Computed properties of Cs2KAu3C6 (C2/m)

This crystal was modelled from CsAuC2 (P4/mmm) by replacing 33.3% of the Cs by K in an ordered pattern.

How was it computed?
We optimised the atoms and lattice with plane-wave r2SCAN in VASP, keeping the symmetry. For comparison we relaxed it with the hybrid HSE06 (VASP) and PBEsol (VASP).

Computing times, on virtual CPUs of a shared Intel Xeon server
Method | k-points | One run
r2SCAN (VASP) | 5×5×3 | not given
r2SCAN (GPAW) | 5×5×3 | 7.3 min on 6 CPUs
PBEsol (VASP) | 5×5×3 | not given
r2SCAN+rVV10 (VASP) | 5×5×3 | not given
HSE06 (VASP) | 3×3×2 | not given
revPBE0 (VASP) | 3×3×2 | not given
One run is the wall time to compute the 12-atom cell from scratch, at fixed geometry with those k-points, plus any analysis of its bands, orbitals and charges, which differs between methods. Semilocal runs correct the energies, forces and stresses of HSE06 (VASP) for a coarse k-mesh, and a single run's time leaves them out.

The formation energy's elemental references include diamond-cubic C. The HSE06 k-mesh is coarse, which can put its gap about 0.05 eV off.

What does the calculation predict?
Band gap (eV): r2SCAN gives 2.09, HSE06 gives 2.96, PBEsol gives 1.78
Formation energy (eV/atom): r2SCAN gives 0.068, HSE06 gives 0.153, PBEsol gives 0.251
Volume per atom (Å³): r2SCAN gives 27.77, HSE06 gives 28.59, PBEsol gives 27.16
Harmonic-mean electron mass (m_e): r2SCAN gives 0.384, PBEsol gives 0.370

In r2SCAN the gap is indirect; the valence edge is mainly C p and Au d; the conduction edge is mainly Au p and C p. The machine-learned potential MACE-MPA-0 has no result, as it relaxes the crystal to another structure.

What is known of its stability?
In r2SCAN it is unstable against its elements.

Where are the atoms?
{"space_group": "C2/m (No. 12)", "abc_angstrom": [12.162, 6.581, 8.384], "angles": [90, 96.61, 90], "sites": [["C", "4i", 0.1937, 0, 0.2693], ["C", "4i", 0.1159, 0, 0.3531], ["C", "4i", 0.4579, 0, 0.0355], ["K", "2a", 0, 0, 0], ["Cs", "4i", 0.33, 0, 0.6596], ["Au", "4i", 0.3244, 0, 0.1493], ["Au", "2c", 0, 0, 0.5]]}